Relaxed structures: Ni3Cu3Sn2

In Ni3Cu3Sn2, every Ni atom was replaced by Co, Pd, Ag or Au. Each began in the structure of Ni3Cu3Sn2, and the atoms and the lattice relaxed within its symmetry.

Ni3Cu3Sn2 (Pmmm), relaxed in HSE06:
{"group": "Pmmm", "cell": {"a": 3.841, "b": 3.861, "c": 7.196}, "sites": [["Cu", "1f", 0.5, 0.5, 0], ["Cu", "2r", 0, 0.5, 0.2511], ["Ni", "1c", 0, 0, 0.5], ["Ni", "2s", 0.5, 0, 0.2497], ["Sn", "1a", 0, 0, 0], ["Sn", "1h", 0.5, 0.5, 0.5]]}

Pd3Cu3Sn2 (Pmmm), relaxed in r2SCAN:
{"group": "Pmmm", "cell": {"a": 3.86, "b": 3.998, "c": 7.791}, "sites": [["Cu", "1f", 0.5, 0.5, 0], ["Cu", "2s", 0.5, 0, 0.2456], ["Pd", "1c", 0, 0, 0.5], ["Pd", "2r", 0, 0.5, 0.2389], ["Sn", "1a", 0, 0, 0], ["Sn", "1h", 0.5, 0.5, 0.5]]}

Pd3Cu3Sn2 (Pmmm), relaxed in HSE06:
{"group": "Pmmm", "cell": {"a": 3.929, "b": 4.029, "c": 7.678}, "sites": [["Cu", "1f", 0.5, 0.5, 0], ["Cu", "2s", 0.5, 0, 0.2461], ["Pd", "1c", 0, 0, 0.5], ["Pd", "2r", 0, 0.5, 0.2391], ["Sn", "1a", 0, 0, 0], ["Sn", "1h", 0.5, 0.5, 0.5]]}

Ag3Cu3Sn2 (Pmmm), relaxed in r2SCAN:
{"group": "Pmmm", "cell": {"a": 4.0, "b": 4.088, "c": 8.071}, "sites": [["Ag", "1c", 0, 0, 0.5], ["Ag", "2r", 0, 0.5, 0.2416], ["Cu", "1f", 0.5, 0.5, 0], ["Cu", "2s", 0.5, 0, 0.2382], ["Sn", "1a", 0, 0, 0], ["Sn", "1h", 0.5, 0.5, 0.5]]}

Ag3Cu3Sn2 (Pmmm), relaxed in HSE06:
{"group": "Pmmm", "cell": {"a": 4.016, "b": 4.167, "c": 8.076}, "sites": [["Ag", "1c", 0, 0, 0.5], ["Ag", "2r", 0, 0.5, 0.2414], ["Cu", "1f", 0.5, 0.5, 0], ["Cu", "2s", 0.5, 0, 0.2417], ["Sn", "1a", 0, 0, 0], ["Sn", "1h", 0.5, 0.5, 0.5]]}

Au3Cu3Sn2 (Pmmm), relaxed in r2SCAN:
{"group": "Pmmm", "cell": {"a": 3.868, "b": 4.145, "c": 8.28}, "sites": [["Au", "1c", 0, 0, 0.5], ["Au", "2r", 0, 0.5, 0.2346], ["Cu", "1f", 0.5, 0.5, 0], ["Cu", "2s", 0.5, 0, 0.2442], ["Sn", "1a", 0, 0, 0], ["Sn", "1h", 0.5, 0.5, 0.5]]}

Au3Cu3Sn2 (Pmmm), relaxed in HSE06:
{"group": "Pmmm", "cell": {"a": 3.953, "b": 4.177, "c": 8.15}, "sites": [["Au", "1c", 0, 0, 0.5], ["Au", "2r", 0, 0.5, 0.2376], ["Cu", "1f", 0.5, 0.5, 0], ["Cu", "2s", 0.5, 0, 0.2456], ["Sn", "1a", 0, 0, 0], ["Sn", "1h", 0.5, 0.5, 0.5]]}

Pd3Cu3Sn2 (Pmmm), held on the lattice of Ni3Cu3Sn2, relaxed in PBEsol:
{"group": "Pmmm", "cell": {"a": 3.768, "b": 3.788, "c": 7.298}, "sites": [["Cu", "1f", 0.5, 0.5, 0], ["Cu", "2s", 0.5, 0, 0.244], ["Pd", "1c", 0, 0, 0.5], ["Pd", "2r", 0, 0.5, 0.2402], ["Sn", "1a", 0, 0, 0], ["Sn", "1h", 0.5, 0.5, 0.5]]}

Pd3Cu3Sn2 (Pmmm), held on the lattice of Ni3Cu3Sn2, relaxed in r2SCAN:
{"group": "Pmmm", "cell": {"a": 3.802, "b": 3.814, "c": 7.272}, "sites": [["Cu", "1f", 0.5, 0.5, 0], ["Cu", "2s", 0.5, 0, 0.2436], ["Pd", "1c", 0, 0, 0.5], ["Pd", "2r", 0, 0.5, 0.2398], ["Sn", "1a", 0, 0, 0], ["Sn", "1h", 0.5, 0.5, 0.5]]}

Pd3Cu3Sn2 (Pmmm), held on the lattice of Ni3Cu3Sn2, relaxed in HSE06:
{"group": "Pmmm", "cell": {"a": 3.841, "b": 3.861, "c": 7.196}, "sites": [["Cu", "1f", 0.5, 0.5, 0], ["Cu", "2r", 0, 0.5, 0.2433], ["Pd", "1c", 0, 0, 0.5], ["Pd", "2s", 0.5, 0, 0.2401], ["Sn", "1a", 0, 0, 0], ["Sn", "1h", 0.5, 0.5, 0.5]]}
